Relaxed structures: Ti2VCN2

Films of Ti2VCN2 were cut with (001) or (110) faces. Each has the bulk's composition, and bare surfaces. Indices refer to the conventional cell of the ordered crystal (I4/mmm). The in-plane lattice was held at the bulk's, and all atoms relaxed.

Ti2VCN2 (I4/mmm), relaxed in r2SCAN:
{"group": "I4/mmm", "cell": {"a": 2.961, "c": 12.773}, "sites": [["C", "2b", 0, 0, 0.5], ["N", "4e", 0, 0, 0.1672], ["Ti", "4e", 0, 0, 0.3387], ["V", "2a", 0, 0, 0]]}

The (001) surface of Ti2VCN2 (I4/mmm), 12.7 Å film, relaxed in r2SCAN:
12
Lattice="2.9613 0 0 0 2.9613 0 0 0 23.5418" pbc="T T F"
N 1.481 1.481 6.409
Ti 0 0 6.575
C 0 0 8.562
V 1.481 1.481 8.61
Ti 0 0 10.641
N 1.481 1.481 10.721
N 0 0 12.821
Ti 1.481 1.481 12.9
V 0 0 14.932
C 1.481 1.481 14.98
Ti 1.481 1.481 16.967
N 0 0 17.133

The (001) surface of Ti2VCN2 (I4/mmm), 12.7 Å film, relaxed in PBEsol:
12
Lattice="2.9446 0 0 0 2.9446 0 0 0 23.5418" pbc="T T F"
N 1.472 1.472 6.455
Ti 0 0 6.614
C 0 0 8.592
V 1.472 1.472 8.639
Ti 0 0 10.663
N 1.472 1.472 10.725
N 0 0 12.816
Ti 1.472 1.472 12.879
V 0 0 14.903
C 1.472 1.472 14.95
Ti 1.472 1.472 16.928
N 0 0 17.086

The (110) surface of Ti2VCN2 (I4/mmm), 8.3 Å film, relaxed in r2SCAN:
24
Lattice="4.1879 0 0 -2.094 6.3868 0 0 0 19.2459" pbc="T T F"
C 0 0 6.398
N 2.094 2.125 6.469
N 0 4.262 6.469
Ti 0 2.084 6.586
Ti 2.094 4.303 6.586
V 2.094 0 6.656
N 0 2.142 8.541
N 2.094 4.245 8.541
C 2.094 0 8.552
Ti 2.094 2.066 8.611
Ti 0 4.321 8.611
V 0 0 8.656
V 2.094 0 10.59
Ti 0 2.066 10.635
Ti 2.094 4.321 10.635
C 0 0 10.694
N 2.094 2.142 10.705
N 0 4.245 10.705
V 0 0 12.59
Ti 2.094 2.084 12.66
Ti 0 4.303 12.66
C 2.094 0 12.848
N 0 2.125 12.777
N 2.094 4.262 12.777

The (110) surface of Ti2VCN2 (I4/mmm), 8.3 Å film, relaxed in PBEsol:
24
Lattice="4.1643 0 0 -2.0822 6.3218 0 0 0 19.2459" pbc="T T F"
C 0 0 6.422
N 2.082 2.098 6.476
N 0 4.224 6.476
Ti 0 2.076 6.602
Ti 2.082 4.245 6.602
V 2.082 0 6.67
N 0 2.113 8.548
N 2.082 4.208 8.548
C 2.082 0 8.563
Ti 2.082 2.057 8.619
Ti 0 4.264 8.619
V 0 0 8.652
V 2.082 0 10.594
Ti 0 2.057 10.627
Ti 2.082 4.264 10.627
C 0 0 10.682
N 2.082 2.113 10.698
N 0 4.208 10.698
V 0 0 12.576
Ti 2.082 2.076 12.644
Ti 0 4.245 12.644
C 2.082 0 12.824
N 0 2.098 12.77
N 2.082 4.224 12.77
